Relaxed structures: TiNb2Al9

In TiNb2Al9, a fraction x of the Nb atoms was replaced by Ta. Every composition used one cell of 12 atoms with 2 of these sites, and the atoms and the lattice relaxed.

TiNb2Al9 (C2/m), relaxed in r2SCAN (VASP):
{"group": "C2/m", "cell": {"a": 13.811, "b": 5.411, "c": 5.069, "beta": 96.15}, "sites": [["Al", "2d", 0, 0.5, 0.5], ["Al", "4g", 0, 0.249, 0], ["Al", "4i", 0.1657, 0, 0.8304], ["Al", "8j", 0.1661, 0.2491, 0.3345], ["Nb", "4i", 0.1671, 0.5, 0.8349], ["Ti", "2c", 0, 0, 0.5]]}

TiNb2Al9 (C2/m), relaxed in PBEsol (SIESTA):
{"group": "C2/m", "cell": {"a": 13.81, "b": 5.411, "c": 5.07, "beta": 96.15}, "sites": [["Al", "2d", 0, 0.5, 0.5], ["Al", "4g", 0, 0.2487, 0], ["Al", "4i", 0.1658, 0, 0.8299], ["Al", "8j", 0.1659, 0.2491, 0.3347], ["Nb", "4i", 0.1671, 0.5, 0.835], ["Ti", "2c", 0, 0, 0.5]]}

TiTaNbAl9 (Cm), relaxed in r2SCAN (VASP):
{"group": "Cm", "cell": {"a": 13.798, "b": 5.412, "c": 5.061, "beta": 96.01}, "sites": [["Al", "2a", 0.0003, 0.5, 0.4999], ["Al", "2a", 0.1654, 0, 0.8307], ["Al", "2a", 0.3343, 0.5, 0.1696], ["Al", "4b", 0.1663, 0.2489, 0.3342], ["Al", "4b", 0.3339, 0.2504, 0.6655], ["Al", "4b", 0.4998, 0.2509, 0.0002], ["Nb", "2a", 0.167, 0.5, 0.8344], ["Ta", "2a", 0.3329, 0, 0.1652], ["Ti", "2a", 0.0001, 0, 0.5004]]}

TiTaNbAl9 (Cm), relaxed in LDA (VASP):
{"group": "Cm", "cell": {"a": 13.691, "b": 5.366, "c": 5.026, "beta": 96.14}, "sites": [["Al", "2a", 0.0002, 0.5, 0.5], ["Al", "2a", 0.1653, 0, 0.8298], ["Al", "2a", 0.3344, 0.5, 0.1703], ["Al", "4b", 0.1661, 0.2488, 0.3342], ["Al", "4b", 0.334, 0.2506, 0.6655], ["Al", "4b", 0.4998, 0.2512, 0.0002], ["Nb", "2a", 0.167, 0.5, 0.8345], ["Ta", "2a", 0.3329, 0, 0.1651], ["Ti", "2a", 0.0001, 0, 0.5004]]}

TiTaNbAl9 (Cm), relaxed in PBEsol (SIESTA):
{"group": "Cm", "cell": {"a": 13.798, "b": 5.412, "c": 5.061, "beta": 96.02}, "sites": [["Al", "2a", 0.0003, 0.5, 0.4999], ["Al", "2a", 0.1655, 0, 0.8302], ["Al", "2a", 0.3342, 0.5, 0.17], ["Al", "4b", 0.1661, 0.2488, 0.3344], ["Al", "4b", 0.3341, 0.2505, 0.6653], ["Al", "4b", 0.4998, 0.2512, 0.0003], ["Nb", "2a", 0.167, 0.5, 0.8345], ["Ta", "2a", 0.3329, 0, 0.1651], ["Ti", "2a", 0.0001, 0, 0.5004]]}

TiTa2Al9 (C2/m), relaxed in r2SCAN (VASP):
{"group": "C2/m", "cell": {"a": 13.785, "b": 5.413, "c": 5.052, "beta": 95.87}, "sites": [["Al", "2d", 0, 0.5, 0.5], ["Al", "4g", 0, 0.2492, 0], ["Al", "4i", 0.1654, 0, 0.8308], ["Al", "8j", 0.1662, 0.2494, 0.3342], ["Ta", "4i", 0.167, 0.5, 0.8343], ["Ti", "2c", 0, 0, 0.5]]}

TiTa2Al9 (C2/m), relaxed in LDA (VASP):
{"group": "C2/m", "cell": {"a": 13.682, "b": 5.367, "c": 5.019, "beta": 96.02}, "sites": [["Al", "2d", 0, 0.5, 0.5], ["Al", "4g", 0, 0.2489, 0], ["Al", "4i", 0.1653, 0, 0.8299], ["Al", "8j", 0.1661, 0.2492, 0.3343], ["Ta", "4i", 0.167, 0.5, 0.8345], ["Ti", "2c", 0, 0, 0.5]]}

TiTa2Al9 (C2/m), relaxed in PBEsol (SIESTA):
{"group": "C2/m", "cell": {"a": 13.786, "b": 5.413, "c": 5.053, "beta": 95.89}, "sites": [["Al", "2d", 0, 0.5, 0.5], ["Al", "4g", 0, 0.249, 0], ["Al", "4i", 0.1655, 0, 0.8304], ["Al", "8j", 0.1661, 0.2493, 0.3344], ["Ta", "4i", 0.167, 0.5, 0.8344], ["Ti", "2c", 0, 0, 0.5]]}
